Relaxed structures: BaZnOSe

Biaxial strain was applied to BaZnOSe in the (001) plane. Positive strain is tensile. Indices refer to the conventional cell of the ordered crystal (Pm). The atoms and the rest of the lattice relaxed, so that the only stress is the imposed one.

BaZnOSe (Pm), -3% biaxial strain in the (001) plane, relaxed in PBE:
{"group": "Pm", "cell": {"a": 7.006, "b": 3.727, "c": 13.82, "beta": 95.13}, "sites": [["Ba", "1a", 0.2609, 0, 0.358], ["Ba", "1a", 0.8619, 0, 0.1494], ["Ba", "1b", 0.2302, 0.5, 0.7991], ["Ba", "1b", 0.7076, 0.5, 0.6922], ["O", "1a", 0.5262, 0, 0.7926], ["O", "1a", 0.987, 0, 0.7206], ["O", "1b", 0.0237, 0.5, 0.2742], ["O", "1b", 0.665, 0.5, 0.9944], ["Se", "1a", 0.223, 0, 0.0034], ["Se", "1a", 0.7781, 0, 0.472], ["Se", "1b", 0.2877, 0.5, 0.5588], ["Se", "1b", 0.5312, 0.5, 0.2381], ["Zn", "1a", 0.0744, 0, 0.5898], ["Zn", "1a", 0.6005, 0, 0.9278], ["Zn", "1b", 0.4221, 0.5, 0.0672], ["Zn", "1b", 0.8204, 0.5, 0.3624]]}

BaZnOSe (Pm), -1.5% biaxial strain in the (001) plane, relaxed in PBE:
{"group": "Pm", "cell": {"a": 7.115, "b": 3.785, "c": 13.591, "beta": 93.91}, "sites": [["Ba", "1a", 0.2469, 0, 0.3534], ["Ba", "1a", 0.8546, 0, 0.1469], ["Ba", "1b", 0.2286, 0.5, 0.7987], ["Ba", "1b", 0.7108, 0.5, 0.6927], ["O", "1a", 0.5244, 0, 0.7896], ["O", "1a", 0.9913, 0, 0.7237], ["O", "1b", 0.0167, 0.5, 0.269], ["O", "1b", 0.6619, 0.5, 0.9926], ["Se", "1a", 0.2331, 0, 0.008], ["Se", "1a", 0.7903, 0, 0.4741], ["Se", "1b", 0.2907, 0.5, 0.5571], ["Se", "1b", 0.5319, 0.5, 0.2432], ["Zn", "1a", 0.0822, 0, 0.591], ["Zn", "1a", 0.591, 0, 0.9267], ["Zn", "1b", 0.4258, 0.5, 0.0705], ["Zn", "1b", 0.8198, 0.5, 0.363]]}

BaZnOSe (Pm), +1.5% biaxial strain in the (001) plane, relaxed in PBE:
{"group": "Pm", "cell": {"a": 7.331, "b": 3.9, "c": 13.152, "beta": 92.09}, "sites": [["Ba", "1a", 0.2312, 0, 0.3436], ["Ba", "1a", 0.8442, 0, 0.1437], ["Ba", "1b", 0.2227, 0.5, 0.7987], ["Ba", "1b", 0.7118, 0.5, 0.695], ["O", "1a", 0.0003, 0, 0.7304], ["O", "1a", 0.5247, 0, 0.7836], ["O", "1b", 0.0069, 0.5, 0.2606], ["O", "1b", 0.6566, 0.5, 0.9885], ["Se", "1a", 0.2488, 0, 0.0171], ["Se", "1a", 0.8064, 0, 0.4768], ["Se", "1b", 0.2882, 0.5, 0.5526], ["Se", "1b", 0.5351, 0.5, 0.2521], ["Zn", "1a", 0.0903, 0, 0.5925], ["Zn", "1a", 0.5768, 0, 0.9248], ["Zn", "1b", 0.4336, 0.5, 0.0754], ["Zn", "1b", 0.8223, 0.5, 0.3647]]}

BaZnOSe (Pm), +3% biaxial strain in the (001) plane, relaxed in PBE:
{"group": "Pm", "cell": {"a": 7.44, "b": 3.958, "c": 12.941, "beta": 91.4}, "sites": [["Ba", "1a", 0.2277, 0, 0.3385], ["Ba", "1a", 0.8405, 0, 0.143], ["Ba", "1b", 0.2183, 0.5, 0.799], ["Ba", "1b", 0.71, 0.5, 0.6965], ["O", "1a", 0.0054, 0, 0.7339], ["O", "1a", 0.5265, 0, 0.7806], ["O", "1b", 0.0037, 0.5, 0.257], ["O", "1b", 0.6543, 0.5, 0.9861], ["Se", "1a", 0.2556, 0, 0.0217], ["Se", "1a", 0.8114, 0, 0.4775], ["Se", "1b", 0.2839, 0.5, 0.5502], ["Se", "1b", 0.5373, 0.5, 0.2562], ["Zn", "1a", 0.0916, 0, 0.5929], ["Zn", "1a", 0.5708, 0, 0.9241], ["Zn", "1b", 0.438, 0.5, 0.0772], ["Zn", "1b", 0.8249, 0.5, 0.3656]]}

BaZnOSe (Pm), +3% biaxial strain in the (001) plane, other dimensions held, relaxed in PBE:
{"group": "Pm", "cell": {"a": 7.439, "b": 3.958, "c": 13.371, "beta": 93.0}, "sites": [["Ba", "1a", 0.2286, 0, 0.3441], ["Ba", "1a", 0.8367, 0, 0.1466], ["Ba", "1b", 0.2245, 0.5, 0.7953], ["Ba", "1b", 0.7121, 0.5, 0.6972], ["O", "1a", 0.0083, 0, 0.728], ["O", "1a", 0.5366, 0, 0.785], ["O", "1b", 0.0016, 0.5, 0.2619], ["O", "1b", 0.6528, 0.5, 0.9919], ["Se", "1a", 0.2547, 0, 0.0139], ["Se", "1a", 0.8105, 0, 0.4744], ["Se", "1b", 0.2852, 0.5, 0.5529], ["Se", "1b", 0.5304, 0.5, 0.2523], ["Zn", "1a", 0.0906, 0, 0.5914], ["Zn", "1a", 0.5725, 0, 0.9259], ["Zn", "1b", 0.434, 0.5, 0.0751], ["Zn", "1b", 0.8208, 0.5, 0.3642]]}
